Relaxed structures: Pb2HfTiO6

In Pb2HfTiO6, every Hf atom was replaced by Zr, Nb or Sn. Each began in the structure of Pb2HfTiO6, and the atoms and the lattice relaxed within its symmetry.

Pb2NbTiO6 (Pmm2), relaxed in PBE (Quantum ESPRESSO):
{"group": "Pmm2", "cell": {"a": 4.032, "b": 8.06, "c": 4.03}, "sites": [["Nb", "1a", 0, 0, 0.9301], ["O", "1a", 0, 0, 0.4341], ["O", "1b", 0, 0.5, 0.4359], ["O", "1c", 0.5, 0, 0.9379], ["O", "1d", 0.5, 0.5, 0.9438], ["O", "2g", 0, 0.2521, 0.9403], ["Pb", "2h", 0.5, 0.2676, 0.3963], ["Ti", "1b", 0, 0.5, 0.9249]]}
